Relaxed structures: Mn2CoPtNi2Al2

One point defect at a time was put into Mn2CoPtNi2Al2: Co vacancy; Mn-on-Co antisite; Al-on-Pt antisite. The perfect cell has 32 atoms. Its lattice was held, and the atoms relaxed.

Mn2CoPtNi2Al2 (P-4m2), spin-polarized, relaxed in PBEsol:
{"group": "P-4m2", "cell": {"a": 3.847, "c": 6.583}, "sites": [["Al", "2g", 0, 0.5, 0.7613], ["Co", "1a", 0, 0, 0], ["Mn", "2g", 0, 0.5, 0.2319], ["Ni", "1b", 0.5, 0.5, 0], ["Ni", "1d", 0, 0, 0.5], ["Pt", "1c", 0.5, 0.5, 0.5]]}

A neutral Co vacancy in Mn2CoPtNi2Al2 (P-4m2), 32-atom cell, spin-polarized, relaxed in PBEsol:
{"group": "I-4m2", "cell": {"a": 7.695, "c": 13.165}, "sites": [["Al", "8i", 0, 0.248, 0.884], ["Al", "8i", 0, 0.2507, 0.3796], ["Co", "2b", 0, 0, 0.5], ["Co", "4f", 0, 0.5, 0.5001], ["Mn", "8i", 0, 0.2438, 0.111], ["Mn", "8i", 0, 0.2501, 0.6168], ["Ni", "2c", 0, 0.5, 0.25], ["Ni", "2d", 0, 0.5, 0.75], ["Ni", "4e", 0, 0, 0.2478], ["Ni", "8g", 0.245, 0.245, 0.5], ["Pt", "8h", 0.2494, 0.2506, 0.25]]}

A neutral Mn-on-Co antisite in Mn2CoPtNi2Al2 (P-4m2), 32-atom cell, spin-polarized, relaxed in PBEsol (doubtful):
{"group": "I-4m2", "cell": {"a": 7.695, "c": 13.165}, "sites": [["Al", "8i", 0, 0.2508, 0.3815], ["Al", "8i", 0, 0.2573, 0.8775], ["Co", "2b", 0, 0, 0.5], ["Co", "4f", 0, 0.5, 0.0021], ["Mn", "2a", 0, 0, 0], ["Mn", "8i", 0, 0.2455, 0.1162], ["Mn", "8i", 0, 0.2489, 0.6155], ["Ni", "2c", 0, 0.5, 0.25], ["Ni", "2d", 0, 0.5, 0.75], ["Ni", "4e", 0, 0, 0.2507], ["Ni", "8g", 0.2475, 0.2475, 0], ["Pt", "8h", 0.2482, 0.2518, 0.25]]}

A neutral Al-on-Pt antisite in Mn2CoPtNi2Al2 (P-4m2), 32-atom cell, spin-polarized, relaxed in PBEsol:
{"group": "I-4m2", "cell": {"a": 7.695, "c": 13.165}, "sites": [["Al", "2d", 0, 0.5, 0.75], ["Al", "8i", 0, 0.2448, 0.6162], ["Al", "8i", 0, 0.2488, 0.1203], ["Co", "8g", 0.2487, 0.2487, 0], ["Mn", "8i", 0, 0.2524, 0.3838], ["Mn", "8i", 0, 0.2536, 0.8832], ["Ni", "2a", 0, 0, 0], ["Ni", "2b", 0, 0, 0.5], ["Ni", "4f", 0, 0.5, 0.5016], ["Ni", "8h", 0.2445, 0.2555, 0.75], ["Pt", "2c", 0, 0.5, 0.25], ["Pt", "4e", 0, 0, 0.25]]}
